Trigonal RuIrBr6 from first principles

The starting structure is that of RuBr3 (P6_3/mcm), with 1/2 of the Ru replaced by Ir in one ordered arrangement.

Method
Structure relaxed by PBE+D3(BJ) in the program VASP.

Computing times, on virtual CPUs of a shared server
Method | k-points | One run
PBE+D3(BJ) (VASP) | 7×7×7 | 2 min on 1 CPU
One run is the wall time to compute the 8-atom cell from scratch, at fixed geometry with those k-points, plus any analysis of its bands, orbitals and charges, which differs between methods.

The density of states is a broadened average over interpolated bands, and can be 20% or more from the value at the Fermi level itself. The orbitals' densities at the program's own Fermi level add up to more than the PBE+D3(BJ) density of states. Two such values in three are over 10% too low, and some by half. The formation energy's elemental references include the Br2 molecule.

Structure
The crystal is trigonal (P-31m). Its primitive cell in extended XYZ format, in Å:
8
Lattice="6.4698 0 0 -3.2349 5.603 0 0 0 5.8619" pbc="T T T"
Br -1.018 1.763 1.475
Br 4.434 0 4.387
Br -2.217 3.84 4.387
Br 2.035 0 1.475
Br 2.217 3.84 1.475
Br 1.018 1.763 4.387
Ru 0 0 0
Ir 0 0 2.931

Properties
Property | PBE+D3(BJ)
Formation energy (eV/atom) | −0.451
Volume per atom (Å³) | 26.56
Density of states at E_F (states/eV per atom) | 0.27

It has no band gap in PBE+D3(BJ), and the states at the Fermi level are mainly Ru d, Br p and Ir d.